Relaxed structures: Au5Sn2Sb2

One point defect at a time was put into Au5Sn2Sb2: Sn vacancy; Sn-on-Sb antisite. The perfect cell has 27 atoms. Its lattice was held, and the atoms relaxed.

Au5Sn2Sb2 (C2/m), relaxed in r2SCAN:
{"group": "C2/m", "cell": {"a": 13.356, "b": 4.471, "c": 8.896, "beta": 125.42}, "sites": [["Au", "2a", 0, 0, 0], ["Au", "4i", 0.1353, 0.5, 0.2391], ["Au", "4i", 0.1363, 0, 0.7349], ["Sb", "4i", 0.1145, 0, 0.4032], ["Sn", "4i", 0.129, 0.5, 0.9129]]}

A neutral Sn vacancy in Au5Sn2Sb2 (C2/m), 27-atom cell, relaxed in r2SCAN:
26
Lattice="-5.8167 0 6.7311 1.5874 -6.7072 6.4865 1.5874 6.7072 6.4865" pbc="T T T"
Au -0.037 0 0.546
Au -1.375 0 3.52
Sb -2.982 0 5.705
Au 1.53 -2.177 6.29
Au -0.265 0 6.337
Au 1.53 2.177 6.29
Au -0.201 -4.443 6.437
Au -0.201 4.443 6.437
Sb -1 -2.241 7.821
Sb -1 2.241 7.821
Sn 1.772 0 8.535
Sn 1.515 -4.546 8.973
Sn 1.515 4.546 8.973
Au -3.166 -2.63 9.553
Au -3.166 2.63 9.553
Au 0.6 -2.09 10.054
Au 0.6 2.09 10.054
Sn -4.111 -4.669 11.115
Sn -4.111 4.669 11.115
Sb -1.634 -2.354 11.807
Sb -1.634 2.354 11.807
Au -2.564 0 12.79
Au -2.463 -4.468 13.418
Au -2.463 4.468 13.418
Sb 0.19 0 13.912
Au -1.291 0 16.186

A neutral Sn vacancy in Au5Sn2Sb2 (C2/m), 27-atom cell, relaxed in PBEsol:
26
Lattice="-5.7872 0 6.7618 1.5062 -6.6605 6.4528 1.5062 6.6605 6.4528" pbc="T T T"
Au 0.016 0 0.221
Au -1.229 0 3.568
Sb -3.057 0 5.579
Au -0.241 0 6.234
Au -0.282 -4.459 6.375
Au -0.282 4.459 6.375
Sb -1.117 -2.209 7.659
Sb -1.117 2.209 7.659
Sn 1.384 0 8.637
Sn 1.482 -4.525 8.853
Sn 1.482 4.525 8.853
Au -3.069 -2.474 9.619
Au -3.069 2.474 9.619
Au 0.361 -2.228 10.005
Au 0.361 2.228 10.005
Sn -4.188 -4.53 11.057
Sn -4.188 4.53 11.057
Sb -1.667 -2.207 11.953
Sb -1.667 2.207 11.953
Au -4.325 -2.22 12.974
Au -4.325 2.22 12.974
Au -2.625 0 13.249
Au -2.472 -4.429 13.402
Au -2.472 4.429 13.402
Sb 0.205 0 14.084
Au -1.611 0 16.115

A neutral Sn-on-Sb antisite in Au5Sn2Sb2 (C2/m), 27-atom cell, relaxed in r2SCAN:
27
Lattice="-5.8167 0 6.7311 1.5874 -6.7072 6.4865 1.5874 6.7072 6.4865" pbc="T T T"
Au -1.066 -0.063 3.561
Sb -3.112 0.023 5.453
Au -0.191 -4.509 6.34
Au -0.191 0.037 6.34
Au -0.324 4.471 6.329
Au 1.575 2.297 6.5
Au 1.575 6.646 6.5
Sb -1.116 -2.236 7.627
Sb -1.144 2.236 7.748
Sn 1.58 4.471 8.685
Sn 1.451 -4.485 8.769
Sn 1.451 0.014 8.769
Au -3.017 -2.236 9.641
Au -3.178 2.221 9.672
Au 0.367 -2.236 10.016
Au 0.522 2.299 10.047
Sn -4.232 4.471 10.941
Sn -4.087 -4.425 10.974
Sn -4.087 -0.047 10.974
Sb -1.524 2.213 11.939
Sn -1.503 -2.236 12.059
Au -4.154 -2.236 13.332
Au -2.373 4.471 13.285
Au -2.416 -4.512 13.371
Au -2.416 0.041 13.371
Sb 0.443 0 14.235
Au -1.59 0.015 16.158

A neutral Sn-on-Sb antisite in Au5Sn2Sb2 (C2/m), 27-atom cell, relaxed in PBEsol:
27
Lattice="-5.7872 0 6.7618 1.5062 -6.6605 6.4528 1.5062 6.6605 6.4528" pbc="T T T"
Au -1.13 -0.042 3.567
Sb -3.101 0.019 5.515
Au -0.245 -4.467 6.292
Au -0.245 0.027 6.292
Au -0.332 4.44 6.288
Au 1.498 2.259 6.46
Au 1.498 6.622 6.46
Sb -1.163 -2.22 7.612
Sb -1.197 2.221 7.694
Sn 1.341 -4.446 8.738
Sn 1.341 0.006 8.738
Sn 1.427 4.44 8.67
Au -3.04 -2.22 9.626
Au -3.158 2.21 9.662
Au 0.26 -2.22 10.009
Au 0.376 2.262 10.02
Sn -4.213 4.44 10.938
Sn -4.111 -4.402 10.958
Sn -4.111 -0.038 10.958
Sn -1.591 -2.22 12.048
Sb -1.595 2.201 11.968
Au -4.236 -2.22 13.26
Au -2.475 4.44 13.32
Au -2.511 -4.469 13.387
Au -2.511 0.029 13.387
Sb 0.309 -0.001 14.147
Au -1.652 0.01 16.114
